Relaxed structures: Rb2AuAgSe2

In Rb2AuAgSe2, every Se atom was replaced by S or Te. Each began in the structure of Rb2AuAgSe2, and the atoms and the lattice relaxed within its symmetry.

Rb2AuAgSe2 (C2/m), relaxed in optB88-vdW (SIESTA):
{"group": "C2/m", "cell": {"a": 15.738, "b": 4.885, "c": 5.576, "beta": 90.88}, "sites": [["Ag", "2a", 0, 0, 0], ["Au", "2c", 0, 0, 0.5], ["Rb", "4i", 0.1476, 0.5, 0.2597], ["Se", "4i", 0.1358, 0, 0.7517]]}

Rb2AuAgS2 (C2/m), relaxed in PBEsol (our DFT code):
{"group": "C2/m", "cell": {"a": 14.728, "b": 4.91, "c": 5.486, "beta": 90.25}, "sites": [["Ag", "2a", 0, 0, 0], ["Au", "2c", 0, 0, 0.5], ["Rb", "4i", 0.151, 0.5, 0.7358], ["S", "4i", 0.1287, 0, 0.2573]]}

Rb2AuAgS2 (C2/m), relaxed in optB88-vdW (SIESTA):
{"group": "C2/m", "cell": {"a": 15.098, "b": 4.738, "c": 5.549, "beta": 90.56}, "sites": [["Ag", "2a", 0, 0, 0], ["Au", "2c", 0, 0, 0.5], ["Rb", "4i", 0.153, 0.5, 0.2566], ["S", "4i", 0.131, 0, 0.7467]]}

Rb2AuAgTe2 (C2/m), relaxed in PBEsol (our DFT code):
{"group": "C2/m", "cell": {"a": 16.251, "b": 5.277, "c": 5.577, "beta": 91.52}, "sites": [["Ag", "2a", 0, 0, 0], ["Au", "2c", 0, 0, 0.5], ["Rb", "4i", 0.1385, 0.5, 0.2651], ["Te", "4i", 0.1367, 0, 0.7557]]}

Rb2AuAgTe2 (C2/m), relaxed in optB88-vdW (SIESTA):
{"group": "C2/m", "cell": {"a": 16.428, "b": 5.204, "c": 5.681, "beta": 92.43}, "sites": [["Ag", "2a", 0, 0, 0], ["Au", "2c", 0, 0, 0.5], ["Rb", "4i", 0.137, 0.5, 0.2714], ["Te", "4i", 0.1411, 0, 0.7643]]}

Rb2AuAgTe2 (C2/m), held on the lattice of Rb2AuAgSe2, relaxed in r2SCAN (our DFT code):
{"group": "C2/m", "cell": {"a": 15.587, "b": 5.026, "c": 5.538, "beta": 90.61}, "sites": [["Ag", "2a", 0, 0, 0], ["Au", "2c", 0, 0, 0.5], ["Rb", "4i", 0.1357, 0.5, 0.257], ["Te", "4i", 0.1431, 0, 0.7498]]}

Rb2AuAgTe2 (C2/m), held on the lattice of Rb2AuAgSe2, relaxed in PBEsol (our DFT code):
{"group": "C2/m", "cell": {"a": 15.361, "b": 5.014, "c": 5.501, "beta": 90.48}, "sites": [["Ag", "2a", 0, 0, 0], ["Au", "2c", 0, 0, 0.5], ["Rb", "4i", 0.1345, 0.5, 0.2576], ["Te", "4i", 0.1441, 0, 0.7506]]}

Rb2AuAgTe2 (C2/m), held on the lattice of Rb2AuAgSe2, relaxed in optB88-vdW (SIESTA):
{"group": "C2/m", "cell": {"a": 15.735, "b": 4.884, "c": 5.576, "beta": 90.88}, "sites": [["Ag", "2a", 0, 0, 0], ["Au", "2c", 0, 0, 0.5], ["Rb", "4i", 0.1357, 0.5, 0.2604], ["Te", "4i", 0.1464, 0, 0.7559]]}
